Hg2MgSe2Te (Immm)

This crystal was modelled from Cd2ZnSe2Te (Immm; itself made from CdSe by substitution) by replacing Cd by Hg, then replacing Zn by Mg.

We optimised the atoms and lattice with plane-wave PBEsol in Quantum ESPRESSO, keeping the symmetry. For comparison we relaxed it with the machine-learned potential PET-MAD-S 1.6.

Computing times, on virtual CPUs of a shared server
Method | k-points | One run
PBEsol (Quantum ESPRESSO) | 10×10×10 | 2.5 min on 8 CPUs
PET-MAD-S 1.6 | n/a | under 1 s on 1 CPU
One run is the wall time to compute the 6-atom cell from scratch, at fixed geometry with those k-points, plus any analysis of its bands, orbitals and charges, which differs between methods.

A machine-learned potential finds that this structure, once disturbed, distorts and gains at least 82 meV per atom. The density of states is a broadened average over interpolated bands, and can be 20% or more from the value at the Fermi level itself.

The crystal is orthorhombic (Immm). Its primitive cell in extended XYZ format, in Å:
6
Lattice="-4.0071 0 0 0 5.8363 0 2.0036 -2.9181 -6.0961" pbc="T T T"
Mg 0 0 0
Se -2.004 0 -1.927
Se 0 2.918 -4.169
Hg 0 0 -3.932
Hg -2.004 2.918 -2.164
Te 0 2.918 0

Property | PBEsol | PET-MAD-S 1.6
Formation energy (eV/atom) | −0.369 | −0.455
Volume per atom (Å³) | 23.76 | 24.65
Bulk modulus (GPa) | n/a | 55
Density of states at E_F (states/eV per atom) | 0.38 | n/a
Highest phonon at Γ (cm⁻¹) | n/a | 188

It has no band gap in PBEsol, and the states at the Fermi level are mainly Se p and Te p.

At 0 K, local-orbital WC in the program SIESTA finds no imaginary vibration at the zone centre, though PET-MAD-S 1.6 finds it unstable, with imaginary vibration in a supercell of 24 atoms (down to 46i cm⁻¹).